Crystal record: Y3Cu3Al2In (Amm2)

This crystal was derived from YCuIn (P-62m) by replacing 66.7% of the In by Al in an ordered pattern.

We optimised the atoms and lattice with plane-wave r2SCAN in VASP, keeping the symmetry. We then ran AM05 (VASP) on the result. For comparison we relaxed it with PBEsol (GPAW) and the machine-learned potential PET-OMat-S.

Computing times, on virtual CPUs of a shared Intel Xeon server
Method | k-points | One run
r2SCAN (VASP) | 5×5×8 | not given
r2SCAN (GPAW) | 5×5×8 | 2.2 min on 8 CPUs
PBEsol (GPAW) | 5×5×8 | 3.1 min on 2 CPUs
AM05 (VASP) | 5×5×8 | not given
mBEEF (VASP) | 5×5×8 | not given
PET-OMat-S | n/a | under 1 s on 1 CPU
One run is the wall time to compute the 9-atom cell from scratch, at fixed geometry with those k-points, plus any analysis of its bands, orbitals and charges, which differs between methods.

The density of states is a broadened average over interpolated bands, and can be 20% or more from the value at the Fermi level itself. The k-mesh alone can make changes of about 3% in the density of states, so its trend here is hardly resolved.

Formation energy (eV/atom): r2SCAN gives −0.501, PBEsol gives −0.482, PET-OMat-S gives −0.452
Volume per atom (Å³): r2SCAN gives 19.65, PBEsol gives 19.13, PET-OMat-S gives 19.82
Bulk modulus (GPa): PET-OMat-S gives 78
Density of states within 0.4 eV of E_F (states/eV per atom): r2SCAN gives 0.48, PBEsol gives 0.53, AM05 gives 0.54

It has no band gap in r2SCAN.

At 0 K, PET-OMat-S finds no imaginary vibration in a supercell of 18 atoms.

Orthorhombic, Amm2 (No. 38), with a = 3.891 Å, b = 12.443 Å, c = 7.305 Å
Cu 2a (0, 0, 0.016), 4e (1/2, 0.1712, 0.496)
Y 2a (0, 0, 0.409), 4d (0, 0.2908, 0.293)
In 2b (1/2, 0, 0.754)
Al 4e (1/2, 0.1194, 0.122)